Relaxed structures: Ti2Pt2AlP

In Ti2Pt2AlP, every Pt atom was replaced by Ni or Pd. Each began in the structure of Ti2Pt2AlP, and the atoms and the lattice relaxed within its symmetry.

Ti2Ni2AlP (R3m), held on the lattice of Ti2Pt2AlP, relaxed in PBE (VASP):
{"group": "R3m", "cell": {"a": 4.189, "c": 20.637}, "sites": [["Al", "3a", 0, 0, 0.7505], ["Ni", "3a", 0, 0, 0.1276], ["Ni", "3a", 0, 0, 0.6232], ["P", "3a", 0, 0, 0.247], ["Ti", "3a", 0, 0, 0.0008], ["Ti", "3a", 0, 0, 0.5009]]}
